Relaxed structures: C12H30I4N2

Hydrostatic pressure was applied to C12H30I4N2. The atoms and the lattice relaxed at each pressure.

C12H30I4N2 (C2/m), relaxed in r2SCAN (our DFT code) (doubtful: two programs disagree under PBEsol):
{"group": "C2/m", "cell": {"a": 26.055, "b": 7.537, "c": 5.952, "beta": 96.48}, "sites": [["C", "4i", 0.0262, 0.5, 0.071], ["C", "4i", 0.0704, 0.5, 0.9235], ["C", "4i", 0.1213, 0.5, 0.0735], ["C", "4i", 0.2151, 0.5, 0.1262], ["C", "8j", 0.1712, 0.3384, 0.8066], ["H", "4i", 0.2499, 0.5, 0.0402], ["H", "8j", 0.0293, 0.3831, 0.1809], ["H", "8j", 0.067, 0.3827, 0.8148], ["H", "8j", 0.1247, 0.3818, 0.1805], ["H", "8j", 0.1392, 0.3406, 0.6731], ["H", "8j", 0.1686, 0.2214, 0.9121], ["H", "8j", 0.2076, 0.3404, 0.7332], ["H", "8j", 0.2136, 0.3812, 0.2292], ["I", "4i", 0.0528, 0, 0.4588], ["I", "4i", 0.1785, 0, 0.3563], ["N", "4i", 0.1692, 0.5, 0.9509]]}

C12H30I4N2 (C2/m), relaxed in PBEsol (our DFT code) (doubtful: two programs disagree under PBEsol):
{"group": "C2/m", "cell": {"a": 25.882, "b": 7.33, "c": 5.995, "beta": 94.36}, "sites": [["C", "4i", 0.0257, 0.5, 0.0695], ["C", "4i", 0.0714, 0.5, 0.9236], ["C", "4i", 0.1213, 0.5, 0.0706], ["C", "4i", 0.215, 0.5, 0.1193], ["C", "8j", 0.173, 0.3343, 0.8064], ["H", "4i", 0.2492, 0, 0.9685], ["H", "8j", 0.0281, 0.3788, 0.18], ["H", "8j", 0.0686, 0.3783, 0.8145], ["H", "8j", 0.1241, 0.3772, 0.178], ["H", "8j", 0.1408, 0.3338, 0.6762], ["H", "8j", 0.1706, 0.2131, 0.9138], ["H", "8j", 0.2101, 0.3375, 0.7282], ["H", "8j", 0.2126, 0.3763, 0.2225], ["I", "4i", 0.0533, 0, 0.4554], ["I", "4i", 0.177, 0, 0.3463], ["N", "4i", 0.1701, 0.5, 0.9483]]}

C12H30I4N2 (C2/m), relaxed in r2SCAN+D3(BJ)-ATM (our DFT code):
{"group": "C2/m", "cell": {"a": 25.872, "b": 7.539, "c": 5.678, "beta": 97.91}, "sites": [["C", "4i", 0.0268, 0.5, 0.0738], ["C", "4i", 0.0702, 0.5, 0.9173], ["C", "4i", 0.1223, 0.5, 0.075], ["C", "4i", 0.2169, 0.5, 0.1327], ["C", "8j", 0.1712, 0.3388, 0.7951], ["H", "4i", 0.2484, 0, 0.9562], ["H", "8j", 0.0308, 0.3831, 0.1893], ["H", "8j", 0.0661, 0.3826, 0.8032], ["H", "8j", 0.1263, 0.3817, 0.1873], ["H", "8j", 0.1383, 0.3417, 0.6539], ["H", "8j", 0.169, 0.2215, 0.905], ["H", "8j", 0.2076, 0.3411, 0.7194], ["H", "8j", 0.2157, 0.3812, 0.2407], ["I", "4i", 0.0528, 0, 0.4553], ["I", "4i", 0.1777, 0, 0.3467], ["N", "4i", 0.1699, 0.5, 0.9471]]}

C12H30I4N2 (C2/m), relaxed in WC (SIESTA) (doubtful: it relaxed to a cell whose proportions differ from the given one's by over 8%):
{"group": "C2/m", "cell": {"a": 26.178, "b": 7.122, "c": 6.129, "beta": 92.69}, "sites": [["C", "4i", 0.0254, 0.5, 0.0676], ["C", "4i", 0.0714, 0.5, 0.9209], ["C", "4i", 0.1208, 0.5, 0.0632], ["C", "4i", 0.2138, 0.5, 0.1039], ["C", "8j", 0.1729, 0.328, 0.7992], ["H", "4i", 0.2499, 0, 0.9873], ["H", "8j", 0.0274, 0.373, 0.1777], ["H", "8j", 0.0691, 0.3725, 0.8122], ["H", "8j", 0.1233, 0.3713, 0.1702], ["H", "8j", 0.1409, 0.3273, 0.6715], ["H", "8j", 0.1701, 0.2013, 0.9072], ["H", "8j", 0.2105, 0.331, 0.719], ["H", "8j", 0.211, 0.37, 0.2067], ["I", "4i", 0.0538, 0, 0.4529], ["I", "4i", 0.1766, 0, 0.3367], ["N", "4i", 0.1696, 0.5, 0.939]]}

C12H30I4N2 (C2/m), at 1.5 GPa, relaxed in r2SCAN (our DFT code) (doubtful: two programs disagree under PBEsol):
{"group": "C2/m", "cell": {"a": 24.602, "b": 7.478, "c": 5.455, "beta": 98.81}, "sites": [["C", "4i", 0.0305, 0.5, 0.9927], ["C", "4i", 0.0657, 0.5, 0.2484], ["C", "4i", 0.1249, 0.5, 0.206], ["C", "4i", 0.2225, 0.5, 0.34], ["C", "8j", 0.1647, 0.3384, 0.5882], ["H", "4i", 0.2447, 0, 0.5017], ["H", "8j", 0.0404, 0.3819, 0.8894], ["H", "8j", 0.0563, 0.3813, 0.3512], ["H", "8j", 0.1262, 0.3419, 0.6622], ["H", "8j", 0.1332, 0.3807, 0.1027], ["H", "8j", 0.166, 0.2196, 0.4744], ["H", "8j", 0.1992, 0.341, 0.7385], ["H", "8j", 0.2246, 0.3807, 0.228], ["I", "4i", 0.0496, 0, 0.6681], ["I", "4i", 0.1702, 0, 0.0438], ["N", "4i", 0.1685, 0.5, 0.4324]]}

C12H30I4N2 (C2/m), at 1.5 GPa, relaxed in PBEsol (our DFT code) (doubtful: two programs disagree under PBEsol):
{"group": "C2/m", "cell": {"a": 25.032, "b": 7.295, "c": 5.401, "beta": 101.49}, "sites": [["C", "4i", 0.0295, 0.5, 0.9879], ["C", "4i", 0.0681, 0.5, 0.2434], ["C", "4i", 0.1251, 0.5, 0.1946], ["C", "4i", 0.2222, 0.5, 0.3288], ["C", "8j", 0.1682, 0.3349, 0.5804], ["H", "4i", 0.2434, 0, 0.5079], ["H", "8j", 0.0375, 0.3779, 0.8791], ["H", "8j", 0.0603, 0.3773, 0.3511], ["H", "8j", 0.1304, 0.3367, 0.6547], ["H", "8j", 0.1321, 0.3763, 0.0871], ["H", "8j", 0.1687, 0.2119, 0.4627], ["H", "8j", 0.2038, 0.3378, 0.7368], ["H", "8j", 0.2232, 0.3762, 0.2135], ["I", "4i", 0.0515, 0, 0.6646], ["I", "4i", 0.1723, 0, 0.0343], ["N", "4i", 0.1704, 0.5, 0.4228]]}

C12H30I4N2 (C2/m), at 1.5 GPa, relaxed in WC (SIESTA):
{"group": "C2/m", "cell": {"a": 24.875, "b": 7.261, "c": 5.44, "beta": 100.33}, "sites": [["C", "4i", 0.0302, 0.5, 0.9914], ["C", "4i", 0.0672, 0.5, 0.2494], ["C", "4i", 0.1256, 0.5, 0.2032], ["C", "4i", 0.2231, 0.5, 0.3362], ["C", "8j", 0.1673, 0.333, 0.5879], ["H", "4i", 0.2423, 0, 0.4997], ["H", "8j", 0.0395, 0.3749, 0.8833], ["H", "8j", 0.0585, 0.3743, 0.3572], ["H", "8j", 0.1284, 0.3356, 0.664], ["H", "8j", 0.1334, 0.3733, 0.0953], ["H", "8j", 0.1679, 0.207, 0.4687], ["H", "8j", 0.2033, 0.3353, 0.7446], ["H", "8j", 0.2243, 0.3732, 0.2196], ["I", "4i", 0.0514, 0, 0.6703], ["I", "4i", 0.1717, 0, 0.0434], ["N", "4i", 0.1702, 0.5, 0.4307]]}

C12H30I4N2 (C2/m), at 3 GPa, relaxed in r2SCAN (our DFT code):
{"group": "C2/m", "cell": {"a": 23.67, "b": 7.344, "c": 5.31, "beta": 95.96}, "sites": [["C", "4i", 0.0318, 0.5, 0.9984], ["C", "4i", 0.0638, 0.5, 0.263], ["C", "4i", 0.1257, 0.5, 0.2203], ["C", "4i", 0.2253, 0.5, 0.3453], ["C", "8j", 0.1643, 0.3364, 0.6076], ["H", "4i", 0.2413, 0, 0.4975], ["H", "8j", 0.0441, 0.3797, 0.8954], ["H", "8j", 0.0524, 0.379, 0.3666], ["H", "8j", 0.124, 0.3406, 0.6875], ["H", "8j", 0.1352, 0.3787, 0.1142], ["H", "8j", 0.1661, 0.215, 0.4918], ["H", "8j", 0.1993, 0.3398, 0.7572], ["H", "8j", 0.2279, 0.3787, 0.2301], ["I", "4i", 0.048, 0, 0.6771], ["I", "4i", 0.1665, 0, 0.061], ["N", "4i", 0.1691, 0.5, 0.4474]]}

C12H30I4N2 (C2/m), at 3 GPa, relaxed in PBEsol (VASP):
{"group": "C2/m", "cell": {"a": 23.531, "b": 7.205, "c": 5.228, "beta": 96.12}, "sites": [["C", "4i", 0.0319, 0.5, 0.9983], ["C", "4i", 0.0643, 0.5, 0.2661], ["C", "4i", 0.1263, 0.5, 0.2209], ["C", "4i", 0.2262, 0.5, 0.3451], ["C", "8j", 0.1653, 0.3337, 0.612], ["H", "4i", 0.2395, 0, 0.4937], ["H", "8j", 0.0444, 0.3759, 0.8919], ["H", "8j", 0.0528, 0.3753, 0.3732], ["H", "8j", 0.1242, 0.3374, 0.6937], ["H", "8j", 0.1358, 0.3746, 0.1115], ["H", "8j", 0.167, 0.2084, 0.4922], ["H", "8j", 0.2009, 0.3367, 0.7663], ["H", "8j", 0.2287, 0.3748, 0.2263], ["I", "4i", 0.0487, 0, 0.6783], ["I", "4i", 0.1659, 0, 0.0615], ["N", "4i", 0.1701, 0.5, 0.4498]]}

C12H30I4N2 (C2/m), at 3 GPa, relaxed in WC (SIESTA):
{"group": "C2/m", "cell": {"a": 23.486, "b": 7.214, "c": 5.266, "beta": 95.32}, "sites": [["C", "4i", 0.0323, 0.5, 0.0003], ["C", "4i", 0.0636, 0.5, 0.2693], ["C", "4i", 0.1265, 0.5, 0.2254], ["C", "4i", 0.2266, 0.5, 0.3491], ["C", "8j", 0.1645, 0.3329, 0.6157], ["H", "4i", 0.2388, 0, 0.4882], ["H", "8j", 0.0456, 0.3737, 0.8938], ["H", "8j", 0.0516, 0.3731, 0.3771], ["H", "8j", 0.1223, 0.3368, 0.6978], ["H", "8j", 0.1366, 0.3724, 0.1154], ["H", "8j", 0.1665, 0.2055, 0.4946], ["H", "8j", 0.2003, 0.3361, 0.7719], ["H", "8j", 0.2294, 0.3727, 0.229], ["I", "4i", 0.0484, 0, 0.6837], ["I", "4i", 0.1653, 0, 0.0681], ["N", "4i", 0.1698, 0.5, 0.4538]]}

C12H30I4N2 (C2/m), at 6 GPa, relaxed in r2SCAN (our DFT code):
{"group": "C2/m", "cell": {"a": 22.753, "b": 7.136, "c": 5.149, "beta": 93.47}, "sites": [["C", "4i", 0.0329, 0.5, 0.0046], ["C", "4i", 0.0617, 0.5, 0.2796], ["C", "4i", 0.1261, 0.5, 0.2346], ["C", "4i", 0.2282, 0.5, 0.3456], ["C", "8j", 0.165, 0.3332, 0.6279], ["H", "4i", 0.2374, 0, 0.4989], ["H", "8j", 0.0475, 0.3761, 0.9018], ["H", "8j", 0.0485, 0.3753, 0.3847], ["H", "8j", 0.1228, 0.3378, 0.7138], ["H", "8j", 0.1366, 0.3753, 0.1252], ["H", "8j", 0.1675, 0.2079, 0.5101], ["H", "8j", 0.2006, 0.3391, 0.7776], ["H", "8j", 0.2308, 0.3753, 0.2265], ["I", "4i", 0.0464, 0, 0.6854], ["I", "4i", 0.1625, 0, 0.0781], ["N", "4i", 0.1702, 0.5, 0.4612]]}

C12H30I4N2 (C2/m), at 6 GPa, relaxed in PBEsol (our DFT code):
{"group": "C2/m", "cell": {"a": 22.637, "b": 7.028, "c": 5.08, "beta": 93.57}, "sites": [["C", "4i", 0.033, 0.5, 0.0048], ["C", "4i", 0.062, 0.5, 0.2825], ["C", "4i", 0.1265, 0.5, 0.2357], ["C", "4i", 0.2286, 0.5, 0.346], ["C", "8j", 0.1655, 0.3312, 0.6317], ["H", "4i", 0.2361, 0, 0.4948], ["H", "8j", 0.0478, 0.3728, 0.8987], ["H", "8j", 0.0487, 0.372, 0.3908], ["H", "8j", 0.1225, 0.3356, 0.7194], ["H", "8j", 0.137, 0.3717, 0.1232], ["H", "8j", 0.1678, 0.2024, 0.5105], ["H", "8j", 0.2017, 0.3366, 0.7857], ["H", "8j", 0.2312, 0.3718, 0.2237], ["I", "4i", 0.0472, 0, 0.6866], ["I", "4i", 0.1622, 0, 0.0784], ["N", "4i", 0.1707, 0.5, 0.4637]]}

C12H30I4N2 (C2/m), at 6 GPa, relaxed in r2SCAN+D3(BJ)-ATM (our DFT code):
{"group": "C2/m", "cell": {"a": 22.72, "b": 7.091, "c": 5.126, "beta": 93.54}, "sites": [["C", "4i", 0.033, 0.5, 0.0043], ["C", "4i", 0.0617, 0.5, 0.2806], ["C", "4i", 0.1262, 0.5, 0.2346], ["C", "4i", 0.2284, 0.5, 0.3453], ["C", "8j", 0.1652, 0.3324, 0.6296], ["H", "4i", 0.2371, 0, 0.4987], ["H", "8j", 0.0475, 0.3753, 0.9007], ["H", "8j", 0.0486, 0.3745, 0.3864], ["H", "8j", 0.1229, 0.3374, 0.7155], ["H", "8j", 0.1366, 0.3745, 0.1248], ["H", "8j", 0.1676, 0.2062, 0.5116], ["H", "8j", 0.2008, 0.3386, 0.78], ["H", "8j", 0.2308, 0.3745, 0.2257], ["I", "4i", 0.0467, 0, 0.685], ["I", "4i", 0.1625, 0, 0.0793], ["N", "4i", 0.1703, 0.5, 0.462]]}

C12H30I4N2 (C2/m), at 6 GPa, relaxed in WC (SIESTA):
{"group": "C2/m", "cell": {"a": 22.638, "b": 7.028, "c": 5.105, "beta": 92.98}, "sites": [["C", "4i", 0.0334, 0.5, 0.0067], ["C", "4i", 0.0613, 0.5, 0.2864], ["C", "4i", 0.1266, 0.5, 0.2391], ["C", "4i", 0.229, 0.5, 0.3474], ["C", "8j", 0.1652, 0.3303, 0.6358], ["H", "4i", 0.2352, 0, 0.4921], ["H", "8j", 0.0477, 0.3694, 0.396], ["H", "8j", 0.0488, 0.3701, 0.9003], ["H", "8j", 0.1212, 0.3356, 0.7249], ["H", "8j", 0.1375, 0.3692, 0.1249], ["H", "8j", 0.1675, 0.1988, 0.513], ["H", "8j", 0.2017, 0.3364, 0.7916], ["H", "8j", 0.2316, 0.3693, 0.2233], ["I", "4i", 0.047, 0, 0.6908], ["I", "4i", 0.1617, 0, 0.0851], ["N", "4i", 0.1706, 0.5, 0.467]]}
